Relaxed structures: YIrAl

Superlattices of YIrAl and YIrMg were built with (001) interfaces. Each has n planes of Al and then n of Mg, and n was varied. Indices refer to the conventional cell of the ordered crystal (Imma). On the tetragonal axes of the simpler crystal in which Al and Ir aren't told apart, (001) is of the type {001}. Each stands free: its atoms and lattice relaxed, so the two kinds of layer share one in-plane lattice. The two pure crystals are given unstrained, in the same structure.

Y2Ir2MgAl (Pmma), 2 + 2 superlattice, relaxed in PBEsol (GPAW):
{"group": "Pmma", "cell": {"a": 5.695, "b": 5.39, "c": 14.505}, "sites": [["Al", "4k", 0.25, 0.2486, 0.8769], ["Ir", "2a", 0, 0, 0], ["Ir", "2c", 0, 0, 0.5], ["Ir", "4j", 0.0013, 0.5, 0.7568], ["Mg", "4k", 0.25, 0.2508, 0.3726], ["Y", "2e", 0.25, 0, 0.1769], ["Y", "2e", 0.25, 0, 0.6858], ["Y", "2f", 0.25, 0.5, 0.066], ["Y", "2f", 0.25, 0.5, 0.572]]}
